Relaxed structures: MnGaGe

Shear strain was applied to MnGaGe between [110] and [001]. The strain is the decrease of the right angle between them, in hundredths of a radian. Only the atoms relaxed in the strained cells.

MnGaGe (P4/nmm), spin-polarized, relaxed in GAM (VASP):
{"group": "P4/nmm", "origin": 2, "cell": {"a": 4.029, "c": 6.071}, "sites": [["Ga", "2c", 0.25, 0.25, 0.7077], ["Ge", "2c", 0.25, 0.25, 0.2848], ["Mn", "2a", 0.25, 0.75, 0]]}

MnGaGe (P4/nmm), spin-polarized, relaxed in optB88-vdW (VASP):
{"group": "P4/nmm", "origin": 2, "cell": {"a": 3.951, "c": 5.86}, "sites": [["Ga", "2c", 0.25, 0.25, 0.7089], ["Ge", "2c", 0.25, 0.25, 0.2784], ["Mn", "2a", 0.25, 0.75, 0]]}

MnGaGe (P4/nmm), spin-polarized, relaxed in HSE12s (our DFT code) (doubtful):
{"group": "P4/nmm", "origin": 2, "cell": {"a": 4.247, "c": 6.115}, "sites": [["Ga", "2c", 0.25, 0.25, 0.6885], ["Ge", "2c", 0.25, 0.25, 0.2811], ["Mn", "2a", 0.25, 0.75, 0]]}

MnGaGe (P4/nmm), spin-polarized, relaxed in LDA (CP2K):
{"group": "P4/nmm", "origin": 2, "cell": {"a": 3.844, "c": 5.722}, "sites": [["Ga", "2c", 0.25, 0.25, 0.7066], ["Ge", "2c", 0.25, 0.25, 0.2798], ["Mn", "2a", 0.25, 0.75, 0]]}

MnGaGe (P4/nmm), +0.75% shear strain between [110] and [001], spin-polarized, relaxed in r2SCAN (our DFT code):
{"group": "C2/m", "cell": {"a": 5.674, "b": 5.674, "c": 5.897, "beta": 90.43}, "sites": [["Ga", "4i", 0.2488, 0.5, 0.7026], ["Ge", "4i", 0.2488, 0, 0.7188], ["Mn", "4g", 0, 0.2499, 0]]}

MnGaGe (P4/nmm), +0.75% shear strain between [110] and [001], spin-polarized, relaxed in PBEsol (our DFT code):
{"group": "C2/m", "cell": {"a": 5.486, "b": 5.486, "c": 5.751, "beta": 90.43}, "sites": [["Ga", "4i", 0.2486, 0.5, 0.707], ["Ge", "4i", 0.2488, 0, 0.724], ["Mn", "4g", 0, 0.2498, 0]]}

MnGaGe (P4/nmm), +0.75% shear strain between [110] and [001], spin-polarized, relaxed in GAM (VASP):
{"group": "C2/m", "cell": {"a": 5.698, "b": 5.698, "c": 6.071, "beta": 90.43}, "sites": [["Ga", "4i", 0.2484, 0.5, 0.7078], ["Ge", "4i", 0.2484, 0, 0.7152], ["Mn", "4g", 0, 0.25, 0]]}

MnGaGe (P4/nmm), +0.75% shear strain between [110] and [001], spin-polarized, relaxed in LDA (CP2K):
{"group": "C2/m", "cell": {"a": 5.436, "b": 5.436, "c": 5.723, "beta": 90.43}, "sites": [["Ga", "4i", 0.2484, 0.5, 0.7065], ["Ge", "4i", 0.2487, 0, 0.7202], ["Mn", "4g", 0, 0.2499, 0]]}

MnGaGe (P4/nmm), +1.5% shear strain between [110] and [001], spin-polarized, relaxed in r2SCAN (our DFT code):
{"group": "C2/m", "cell": {"a": 5.674, "b": 5.674, "c": 5.897, "beta": 90.86}, "sites": [["Ga", "4i", 0.2475, 0.5, 0.7026], ["Ge", "4i", 0.2477, 0, 0.7188], ["Mn", "4g", 0, 0.2498, 0]]}

MnGaGe (P4/nmm), +1.5% shear strain between [110] and [001], spin-polarized, relaxed in PBEsol (our DFT code):
{"group": "C2/m", "cell": {"a": 5.486, "b": 5.486, "c": 5.751, "beta": 90.86}, "sites": [["Ga", "4i", 0.2471, 0.5, 0.707], ["Ge", "4i", 0.2476, 0, 0.724], ["Mn", "4g", 0, 0.2497, 0]]}

MnGaGe (P4/nmm), +1.5% shear strain between [110] and [001], spin-polarized, relaxed in GAM (VASP):
{"group": "C2/m", "cell": {"a": 5.698, "b": 5.698, "c": 6.071, "beta": 90.86}, "sites": [["Ga", "4i", 0.2467, 0.5, 0.7077], ["Ge", "4i", 0.2468, 0, 0.7152], ["Mn", "4g", 0, 0.25, 0]]}

MnGaGe (P4/nmm), +2.25% shear strain between [110] and [001], spin-polarized, relaxed in r2SCAN (our DFT code):
{"group": "C2/m", "cell": {"a": 5.674, "b": 5.674, "c": 5.898, "beta": 91.29}, "sites": [["Ga", "4i", 0.2463, 0.5, 0.7025], ["Ge", "4i", 0.2465, 0, 0.7188], ["Mn", "4g", 0, 0.2498, 0]]}

MnGaGe (P4/nmm), +2.25% shear strain between [110] and [001], spin-polarized, relaxed in PBEsol (our DFT code):
{"group": "C2/m", "cell": {"a": 5.486, "b": 5.486, "c": 5.752, "beta": 91.29}, "sites": [["Ga", "4i", 0.2457, 0.5, 0.7069], ["Ge", "4i", 0.2464, 0, 0.724], ["Mn", "4g", 0, 0.2495, 0]]}

MnGaGe (P4/nmm), +2.25% shear strain between [110] and [001], spin-polarized, relaxed in GAM (VASP):
{"group": "C2/m", "cell": {"a": 5.699, "b": 5.698, "c": 6.071, "beta": 91.29}, "sites": [["Ga", "4i", 0.2449, 0.5, 0.7077], ["Ge", "4i", 0.2452, 0, 0.7151], ["Mn", "4g", 0, 0.2499, 0]]}

MnGaGe (P4/nmm), +2.25% shear strain between [110] and [001], spin-polarized, relaxed in optB88-vdW (VASP):
{"group": "C2/m", "cell": {"a": 5.587, "b": 5.587, "c": 5.86, "beta": 91.29}, "sites": [["Ga", "4i", 0.2467, 0.5, 0.7087], ["Ge", "4i", 0.2473, 0, 0.7214], ["Mn", "4g", 0, 0.2495, 0]]}

MnGaGe (P4/nmm), +2.25% shear strain between [110] and [001], spin-polarized, relaxed in HSE06 (our DFT code):
{"group": "C2/m", "cell": {"a": 5.915, "b": 5.915, "c": 5.955, "beta": 91.29}, "sites": [["Ga", "4i", 0.2463, 0.5, 0.6969], ["Ge", "4i", 0.2466, 0, 0.7217], ["Mn", "4g", 0, 0.2497, 0]]}

MnGaGe (P4/nmm), +2.25% shear strain between [110] and [001], spin-polarized, relaxed in HSE12s (our DFT code) (doubtful):
{"group": "C2/m", "cell": {"a": 6.005, "b": 6.005, "c": 6.116, "beta": 91.29}, "sites": [["Ga", "4i", 0.2462, 0.5, 0.6886], ["Ge", "4i", 0.2469, 0, 0.7187], ["Mn", "4g", 0, 0.2497, 0]]}

MnGaGe (P4/nmm), +2.25% shear strain between [110] and [001], spin-polarized, relaxed in LDA (CP2K):
{"group": "C2/m", "cell": {"a": 5.436, "b": 5.436, "c": 5.724, "beta": 91.29}, "sites": [["Ga", "4i", 0.2455, 0.5, 0.7064], ["Ge", "4i", 0.2462, 0, 0.7201], ["Mn", "4g", 0, 0.2497, 0]]}
